Relaxed structures: Zn3S2Se

In Zn3S2Se, every Zn atom was replaced by Mg, Cd or Hg. Each began in the structure of Zn3S2Se, and the atoms and the lattice relaxed within its symmetry.

Zn3S2Se (R3), relaxed in r2SCAN (VASP):
{"group": "R3", "cell": {"a": 6.701, "c": 19.055}, "sites": [["S", "3a", 0, 0, 0.4575], ["S", "9b", 0, 0.6641, 0.9585], ["Se", "3a", 0, 0, 0.1234], ["Se", "3a", 0, 0, 0.7927], ["Zn", "3a", 0, 0, 0.3334], ["Zn", "3a", 0, 0, 0.6647], ["Zn", "3a", 0, 0, 0.9948], ["Zn", "9b", 0.0127, 0.6691, 0.1693]]}

Mg3S2Se (R3), relaxed in r2SCAN (VASP):
{"group": "R3", "cell": {"a": 7.075, "c": 19.694}, "sites": [["Mg", "3a", 0, 0, 0.3326], ["Mg", "3a", 0, 0, 0.6642], ["Mg", "3a", 0, 0, 0.993], ["Mg", "9b", 0.0124, 0.6699, 0.1684], ["S", "3a", 0, 0, 0.4584], ["S", "9b", 0.0033, 0.67, 0.2929], ["Se", "3a", 0, 0, 0.1237], ["Se", "3a", 0, 0, 0.7943]]}

Hg3S2Se (R3), relaxed in PBEsol (VASP):
{"group": "R3", "cell": {"a": 7.316, "c": 20.702}, "sites": [["Hg", "3a", 0, 0, 0.3322], ["Hg", "3a", 0, 0, 0.6668], ["Hg", "3a", 0, 0, 0.9931], ["Hg", "9b", 0.0139, 0.6718, 0.169], ["S", "3a", 0, 0, 0.4569], ["S", "9b", 0.0035, 0.6695, 0.2924], ["Se", "3a", 0, 0, 0.1226], ["Se", "3a", 0, 0, 0.7943]]}
